Crystal record: Li4Cl3Br (Cmmm)

The starting structure is that of LiCl (Fm-3m), with 1/4 of the Cl replaced by Br in one ordered arrangement.

The geometry is from PBE (GPAW, 450 eV cutoff) under symmetry constraints. Single-point runs followed with G0W0@PBE (VASP) and r2SCAN (VASP). Values from the machine-learned potential PET-OMAD-S follow a separate relaxation.

Computing times, on virtual CPUs of a shared server
Method | k-points | One run
PBE (GPAW) | 4×4×7 | 37 s on 2 CPUs
r2SCAN (VASP) | 4×4×7 | not given
HSE06@PBE (GPAW) | 3×3×4 | 46 s on 2 CPUs
G0W0@PBE (VASP) | 2×2×3 | not given
PET-OMAD-S | n/a | under 1 s on 1 CPU
One run is the wall time to compute the 8-atom cell from scratch, at fixed geometry with those k-points, plus any analysis of its bands, orbitals and charges, which differs between methods.

The G0W0@PBE gap is rough, as its k-mesh is coarse. The formation energy's elemental references include the Br2 molecule.

Band gap (eV): PBE gives 5.41, G0W0@PBE gives 7.87, r2SCAN gives 6.33
Formation energy (eV/atom): PBE gives −1.787, PET-OMAD-S gives −1.812
Volume per atom (Å³): PBE gives 17.99, PET-OMAD-S gives 17.18
Bulk modulus (GPa): PBE gives 32, PET-OMAD-S gives 34
Harmonic-mean electron mass (m_e): PBE gives 0.450, r2SCAN gives 0.468
Harmonic-mean hole mass (m_e): PBE gives 0.90, r2SCAN gives 0.93
Shear modulus (GPa): PBE gives 19, PET-OMAD-S gives 21

In PBE the gap is direct; the valence edge is mainly Br p; the conduction edge is mainly Cl s and Li s. Local-orbital vdW-DF2 in the program SIESTA disagrees on the formation energy, giving −2.278 eV/atom.

At 0 K, PBE finds no imaginary vibration at the zone centre.

The crystal is orthorhombic (Cmmm). Its primitive cell in POSCAR format:
Li4Cl3Br
1.0
3.7059 0 5.2372
3.7059 0 -5.2372
0 3.7081 0
Li Cl Br
4 3 1
Direct
0.2589 0.2589 0
0.2543 0.7457 0.5
0.7457 0.2543 0.5
0.7411 0.7411 0
0 0.5 0
0.5 0.5 0.5
0.5 0 0
0 0 0.5